Relaxed structures: CuCNS

In CuCNS, every S atom was replaced by Se or Te. Each began in the structure of CuCNS, and the atoms and the lattice relaxed within its symmetry.

CuCNS (P63mc), relaxed in PBEsol (Quantum ESPRESSO):
{"group": "P6_3mc", "cell": {"a": 3.752, "c": 10.864}, "sites": [["C", "2b", "1/3", "2/3", 0.28], ["Cu", "2b", "1/3", "2/3", 0.0003], ["N", "2b", "1/3", "2/3", 0.1718], ["S", "2b", "1/3", "2/3", 0.433]]}

CuCNS (P63mc), relaxed in WC (GPAW):
{"group": "P6_3mc", "cell": {"a": 3.772, "c": 10.883}, "sites": [["C", "2b", "1/3", "2/3", 0.28], ["Cu", "2b", "1/3", "2/3", 0.9997], ["N", "2b", "1/3", "2/3", 0.1725], ["S", "2b", "1/3", "2/3", 0.433]]}

CuCNS (P63mc), relaxed in vdW-DF2 (VASP):
{"group": "P6_3mc", "cell": {"a": 3.955, "c": 11.181}, "sites": [["C", "2b", "1/3", "2/3", 0.2796], ["Cu", "2b", "1/3", "2/3", 0.0013], ["N", "2b", "1/3", "2/3", 0.1747], ["S", "2b", "1/3", "2/3", 0.4296]]}

CuCNS (P63mc), relaxed in PBEsol+D3 (SIESTA):
{"group": "P6_3mc", "cell": {"a": 3.724, "c": 10.981}, "sites": [["C", "2b", "1/3", "2/3", 0.2797], ["Cu", "2b", "1/3", "2/3", 0.002], ["N", "2b", "1/3", "2/3", 0.1706], ["S", "2b", "1/3", "2/3", 0.4328]]}

CuCNSe (P63mc), relaxed in PBEsol (Quantum ESPRESSO):
{"group": "P6_3mc", "cell": {"a": 3.979, "c": 11.145}, "sites": [["C", "2b", "1/3", "2/3", 0.2748], ["Cu", "2b", "1/3", "2/3", 0.0024], ["N", "2b", "1/3", "2/3", 0.1695], ["Se", "2b", "1/3", "2/3", 0.4385]]}

CuCNTe (P63mc), relaxed in PBEsol (Quantum ESPRESSO) (doubtful):
{"group": "P6_3mc", "cell": {"a": 4.276, "c": 11.596}, "sites": [["C", "2b", "1/3", "2/3", 0.2677], ["Cu", "2b", "1/3", "2/3", 0.0053], ["N", "2b", "1/3", "2/3", 0.1665], ["Te", "2b", "1/3", "2/3", 0.4456]]}

CuCNTe (P63mc), relaxed in WC (GPAW):
{"group": "P6_3mc", "cell": {"a": 4.269, "c": 11.549}, "sites": [["C", "2b", "1/3", "2/3", 0.2686], ["Cu", "2b", "1/3", "2/3", 0.0036], ["N", "2b", "1/3", "2/3", 0.1675], ["Te", "2b", "1/3", "2/3", 0.4454]]}

CuCNTe (P63mc), relaxed in vdW-DF2 (VASP):
{"group": "P6_3mc", "cell": {"a": 4.5, "c": 11.877}, "sites": [["C", "2b", "1/3", "2/3", 0.2678], ["Cu", "2b", "1/3", "2/3", 0.0032], ["N", "2b", "1/3", "2/3", 0.1693], ["Te", "2b", "1/3", "2/3", 0.4448]]}

CuCNTe (P63mc), relaxed in PBEsol+D3 (SIESTA):
{"group": "P6_3mc", "cell": {"a": 4.266, "c": 11.63}, "sites": [["C", "2b", "1/3", "2/3", 0.2683], ["Cu", "2b", "1/3", "2/3", 0.0057], ["N", "2b", "1/3", "2/3", 0.1654], ["Te", "2b", "1/3", "2/3", 0.4456]]}

CuCNSe (P63mc), held on the lattice of CuCNS, relaxed in PBEsol (Quantum ESPRESSO):
{"group": "P6_3mc", "cell": {"a": 3.752, "c": 10.864}, "sites": [["C", "2b", "1/3", "2/3", 0.2754], ["Cu", "2b", "1/3", "2/3", 0.0016], ["N", "2b", "1/3", "2/3", 0.168], ["Se", "2b", "1/3", "2/3", 0.44]]}
